Relaxed structures: C2H8ClNOGe

Hydrostatic pressure was applied to C2H8ClNOGe. The atoms and the lattice relaxed at each pressure.

C2H8ClNOGe (P-1), relaxed in HSE06+D3 (VASP):
{"group": "P-1", "cell": {"a": 5.849, "b": 6.551, "c": 8.979, "alpha": 103.11, "beta": 104.54, "gamma": 95.19}, "sites": [["C", "2i", 0.2943, 0.7358, 0.037], ["C", "2i", 0.3324, 0.0827, 0.2135], ["Cl", "2i", 0.2693, 0.3986, 0.6341], ["Ge", "2i", 0.0812, 0.7034, 0.3365], ["H", "2i", 0.1775, 0.4999, 0.2885], ["H", "2i", 0.1995, 0.7879, 0.9337], ["H", "2i", 0.2118, 0.8702, 0.4886], ["H", "2i", 0.2334, 0.5677, 0.0196], ["H", "2i", 0.2388, 0.1449, 0.1155], ["H", "2i", 0.2993, 0.1649, 0.3241], ["H", "2i", 0.4759, 0.8898, 0.7726], ["H", "2i", 0.4856, 0.758, 0.0486], ["N", "2i", 0.2579, 0.857, 0.183], ["O", "2i", 0.0037, 0.8202, 0.1715]]}

C2H8ClNOGe (P-1), at 1.5 GPa, relaxed in HSE06+D3 (VASP):
{"group": "P-1", "cell": {"a": 5.548, "b": 6.212, "c": 8.623, "alpha": 102.85, "beta": 104.42, "gamma": 92.86}, "sites": [["C", "2i", 0.2844, 0.7253, 0.0266], ["C", "2i", 0.3495, 0.0863, 0.215], ["Cl", "2i", 0.2848, 0.3981, 0.6261], ["Ge", "2i", 0.08, 0.7054, 0.3383], ["H", "2i", 0.1714, 0.4866, 0.279], ["H", "2i", 0.1885, 0.7879, 0.9213], ["H", "2i", 0.2144, 0.872, 0.4966], ["H", "2i", 0.2147, 0.5522, 0.0093], ["H", "2i", 0.262, 0.1639, 0.116], ["H", "2i", 0.3198, 0.1748, 0.3313], ["H", "2i", 0.4499, 0.9075, 0.7727], ["H", "2i", 0.4842, 0.7349, 0.0364], ["N", "2i", 0.2516, 0.8561, 0.1793], ["O", "2i", 0.0146, 0.1589, 0.8281]]}

C2H8ClNOGe (P-1), at 1.5 GPa, relaxed in rVV10 (our DFT code):
{"group": "P-1", "cell": {"a": 5.536, "b": 6.167, "c": 8.567, "alpha": 103.66, "beta": 105.22, "gamma": 92.39}, "sites": [["C", "2i", 0.2844, 0.7219, 0.024], ["C", "2i", 0.3546, 0.095, 0.2146], ["Cl", "2i", 0.2897, 0.3991, 0.6242], ["Ge", "2i", 0.085, 0.7123, 0.3427], ["H", "2i", 0.1753, 0.4877, 0.2802], ["H", "2i", 0.1872, 0.7845, 0.9164], ["H", "2i", 0.2114, 0.5473, 0.0068], ["H", "2i", 0.2185, 0.8861, 0.5059], ["H", "2i", 0.2642, 0.169, 0.1118], ["H", "2i", 0.3261, 0.1889, 0.3326], ["H", "2i", 0.4425, 0.9002, 0.7723], ["H", "2i", 0.4866, 0.7288, 0.035], ["N", "2i", 0.2558, 0.8606, 0.1804], ["O", "2i", 0.0216, 0.1507, 0.8295]]}

C2H8ClNOGe (P-1), at 1.5 GPa, relaxed in r2SCAN+D3(BJ) (our DFT code):
{"group": "P-1", "cell": {"a": 5.506, "b": 6.143, "c": 8.545, "alpha": 102.9, "beta": 104.58, "gamma": 92.81}, "sites": [["C", "2i", 0.2843, 0.7222, 0.0264], ["C", "2i", 0.3535, 0.0885, 0.2169], ["Cl", "2i", 0.29, 0.4025, 0.6275], ["Ge", "2i", 0.0813, 0.7062, 0.3384], ["H", "2i", 0.1692, 0.4836, 0.2775], ["H", "2i", 0.1886, 0.7873, 0.9207], ["H", "2i", 0.2114, 0.5479, 0.0086], ["H", "2i", 0.213, 0.8749, 0.4991], ["H", "2i", 0.265, 0.1658, 0.1164], ["H", "2i", 0.3248, 0.1786, 0.3344], ["H", "2i", 0.4446, 0.9075, 0.7713], ["H", "2i", 0.4859, 0.7303, 0.037], ["N", "2i", 0.2525, 0.8557, 0.1811], ["O", "2i", 0.0208, 0.1555, 0.8294]]}

C2H8ClNOGe (P-1), at 3 GPa, relaxed in HSE06+D3 (VASP):
{"group": "P-1", "cell": {"a": 5.406, "b": 6.043, "c": 8.416, "alpha": 103.07, "beta": 104.47, "gamma": 91.73}, "sites": [["C", "2i", 0.2798, 0.718, 0.0224], ["C", "2i", 0.3576, 0.0891, 0.2143], ["Cl", "2i", 0.2912, 0.3994, 0.6232], ["Ge", "2i", 0.0815, 0.7085, 0.3409], ["H", "2i", 0.1704, 0.4819, 0.2754], ["H", "2i", 0.1821, 0.7824, 0.9142], ["H", "2i", 0.2069, 0.5425, 0.0069], ["H", "2i", 0.2159, 0.8769, 0.5036], ["H", "2i", 0.2711, 0.1709, 0.1132], ["H", "2i", 0.3307, 0.1832, 0.334], ["H", "2i", 0.4378, 0.9149, 0.7749], ["H", "2i", 0.484, 0.7218, 0.0313], ["N", "2i", 0.2491, 0.8573, 0.1784], ["O", "2i", 0.0231, 0.147, 0.8269]]}

C2H8ClNOGe (P-1), at 3 GPa, relaxed in rVV10 (our DFT code):
{"group": "P-1", "cell": {"a": 5.417, "b": 6.006, "c": 8.411, "alpha": 103.61, "beta": 105.17, "gamma": 91.34}, "sites": [["C", "2i", 0.2792, 0.7147, 0.0199], ["C", "2i", 0.3642, 0.0955, 0.214], ["Cl", "2i", 0.2952, 0.3991, 0.6215], ["Ge", "2i", 0.0863, 0.7144, 0.344], ["H", "2i", 0.1706, 0.4814, 0.2754], ["H", "2i", 0.1807, 0.7801, 0.9106], ["H", "2i", 0.2037, 0.5379, 0.0045], ["H", "2i", 0.2202, 0.8891, 0.51], ["H", "2i", 0.276, 0.1757, 0.1105], ["H", "2i", 0.3396, 0.1936, 0.335], ["H", "2i", 0.43, 0.9117, 0.7751], ["H", "2i", 0.485, 0.7162, 0.0298], ["N", "2i", 0.2531, 0.8603, 0.1788], ["O", "2i", 0.0291, 0.1384, 0.8285]]}

C2H8ClNOGe (P-1), at 3 GPa, relaxed in r2SCAN+D3(BJ) (our DFT code):
{"group": "P-1", "cell": {"a": 5.385, "b": 5.986, "c": 8.364, "alpha": 103.04, "beta": 104.74, "gamma": 91.78}, "sites": [["C", "2i", 0.2796, 0.7157, 0.0222], ["C", "2i", 0.3616, 0.0912, 0.216], ["Cl", "2i", 0.2951, 0.4023, 0.6252], ["Ge", "2i", 0.0832, 0.7101, 0.3407], ["H", "2i", 0.1678, 0.4799, 0.2748], ["H", "2i", 0.1817, 0.7822, 0.9138], ["H", "2i", 0.2048, 0.539, 0.0064], ["H", "2i", 0.215, 0.8811, 0.5051], ["H", "2i", 0.2738, 0.1732, 0.114], ["H", "2i", 0.3366, 0.1863, 0.3368], ["H", "2i", 0.4334, 0.9149, 0.774], ["H", "2i", 0.485, 0.7193, 0.0321], ["N", "2i", 0.2502, 0.8571, 0.1798], ["O", "2i", 0.0283, 0.1437, 0.8287]]}

C2H8ClNOGe (P-1), at 4.5 GPa, relaxed in HSE06+D3 (VASP):
{"group": "P-1", "cell": {"a": 5.312, "b": 5.929, "c": 8.268, "alpha": 103.24, "beta": 104.62, "gamma": 91.07}, "sites": [["C", "2i", 0.2772, 0.7133, 0.0199], ["C", "2i", 0.363, 0.0918, 0.2137], ["Cl", "2i", 0.2949, 0.4007, 0.6216], ["Ge", "2i", 0.0838, 0.7109, 0.3432], ["H", "2i", 0.1701, 0.4789, 0.2731], ["H", "2i", 0.1773, 0.7779, 0.9092], ["H", "2i", 0.2034, 0.5358, 0.0061], ["H", "2i", 0.2179, 0.8814, 0.5092], ["H", "2i", 0.2759, 0.1758, 0.1109], ["H", "2i", 0.339, 0.1899, 0.336], ["H", "2i", 0.4299, 0.9186, 0.7772], ["H", "2i", 0.4845, 0.7148, 0.0286], ["N", "2i", 0.2478, 0.8589, 0.1781], ["O", "2i", 0.0286, 0.1389, 0.8259]]}

C2H8ClNOGe (P-1), at 4.5 GPa, relaxed in rVV10 (our DFT code):
{"group": "P-1", "cell": {"a": 5.338, "b": 5.901, "c": 8.293, "alpha": 103.68, "beta": 105.28, "gamma": 90.73}, "sites": [["C", "2i", 0.2766, 0.7101, 0.0176], ["C", "2i", 0.3696, 0.097, 0.2134], ["Cl", "2i", 0.2978, 0.3994, 0.62], ["Ge", "2i", 0.0885, 0.7166, 0.3457], ["H", "2i", 0.1688, 0.4781, 0.273], ["H", "2i", 0.1761, 0.7759, 0.9063], ["H", "2i", 0.2005, 0.5314, 0.0039], ["H", "2i", 0.2222, 0.8932, 0.514], ["H", "2i", 0.2815, 0.18, 0.1088], ["H", "2i", 0.3478, 0.1982, 0.3366], ["H", "2i", 0.4228, 0.9169, 0.7774], ["H", "2i", 0.4848, 0.7094, 0.0271], ["N", "2i", 0.2517, 0.8612, 0.1781], ["O", "2i", 0.0338, 0.1307, 0.8278]]}

C2H8ClNOGe (P-1), at 4.5 GPa, relaxed in r2SCAN+D3(BJ) (our DFT code):
{"group": "P-1", "cell": {"a": 5.304, "b": 5.879, "c": 8.231, "alpha": 103.17, "beta": 104.9, "gamma": 91.15}, "sites": [["C", "2i", 0.2769, 0.7113, 0.0196], ["C", "2i", 0.3667, 0.0934, 0.2153], ["Cl", "2i", 0.2982, 0.4027, 0.6238], ["Ge", "2i", 0.0852, 0.7128, 0.3429], ["H", "2i", 0.167, 0.4774, 0.2731], ["H", "2i", 0.1769, 0.778, 0.9089], ["H", "2i", 0.2016, 0.5326, 0.0053], ["H", "2i", 0.2168, 0.8859, 0.51], ["H", "2i", 0.2786, 0.1779, 0.1119], ["H", "2i", 0.3448, 0.1918, 0.3386], ["H", "2i", 0.4263, 0.9192, 0.7763], ["H", "2i", 0.485, 0.7128, 0.0292], ["N", "2i", 0.2489, 0.8584, 0.1791], ["O", "2i", 0.033, 0.1359, 0.828]]}
